Relaxed structures: In2Ga3N5

In In2Ga3N5, every Ga atom was replaced by Al or Sc. Each began in the structure of In2Ga3N5, and the atoms and the lattice relaxed within its symmetry.

In2Al3N5 (R3m), relaxed in r2SCAN (VASP):
{"group": "R3m", "cell": {"a": 3.257, "c": 40.563}, "sites": [["Al", "3a", 0, 0, 0.0005], ["Al", "3a", 0, 0, 0.395], ["Al", "3a", 0, 0, 0.6059], ["In", "3a", 0, 0, 0.2047], ["In", "3a", 0, 0, 0.7963], ["N", "3a", 0, 0, 0.047], ["N", "3a", 0, 0, 0.2586], ["N", "3a", 0, 0, 0.4407], ["N", "3a", 0, 0, 0.6524], ["N", "3a", 0, 0, 0.8489]]}

In2Al3N5 (R3m), relaxed in PBEsol (VASP):
{"group": "R3m", "cell": {"a": 3.258, "c": 40.516}, "sites": [["Al", "3a", 0, 0, 0.0005], ["Al", "3a", 0, 0, 0.395], ["Al", "3a", 0, 0, 0.6057], ["In", "3a", 0, 0, 0.2046], ["In", "3a", 0, 0, 0.7965], ["N", "3a", 0, 0, 0.0471], ["N", "3a", 0, 0, 0.2584], ["N", "3a", 0, 0, 0.441], ["N", "3a", 0, 0, 0.6524], ["N", "3a", 0, 0, 0.849]]}

In2Sc3N5 (R3m), relaxed in PBEsol (VASP):
{"group": "R3m", "cell": {"a": 3.476, "c": 42.23}, "sites": [["In", "3a", 0, 0, 0.201], ["In", "3a", 0, 0, 0.7986], ["N", "3a", 0, 0, 0.15], ["N", "3a", 0, 0, 0.3494], ["N", "3a", 0, 0, 0.5524], ["N", "3a", 0, 0, 0.7472], ["N", "3a", 0, 0, 0.9506], ["Sc", "3a", 0, 0, 0.0002], ["Sc", "3a", 0, 0, 0.399], ["Sc", "3a", 0, 0, 0.6016]]}

In2Sc3N5 (R3m), held on the lattice of In2Ga3N5, relaxed in r2SCAN (VASP):
{"group": "R3m", "cell": {"a": 3.322, "c": 41.067}, "sites": [["In", "3a", 0, 0, 0.2007], ["In", "3a", 0, 0, 0.7984], ["N", "3a", 0, 0, 0.1503], ["N", "3a", 0, 0, 0.3497], ["N", "3a", 0, 0, 0.5524], ["N", "3a", 0, 0, 0.7478], ["N", "3a", 0, 0, 0.9507], ["Sc", "3a", 0, 0, 0.3989], ["Sc", "3a", 0, 0, 0.6013], ["Sc", "3a", 0, 0, 0]]}

In2Sc3N5 (R3m), held on the lattice of In2Ga3N5, relaxed in PBEsol (VASP):
{"group": "R3m", "cell": {"a": 3.313, "c": 40.971}, "sites": [["In", "3a", 0, 0, 0.2008], ["In", "3a", 0, 0, 0.7982], ["N", "3a", 0, 0, 0.1504], ["N", "3a", 0, 0, 0.3496], ["N", "3a", 0, 0, 0.5527], ["N", "3a", 0, 0, 0.7475], ["N", "3a", 0, 0, 0.9508], ["Sc", "3a", 0, 0, 0.3987], ["Sc", "3a", 0, 0, 0.6015], ["Sc", "3a", 0, 0, 0]]}
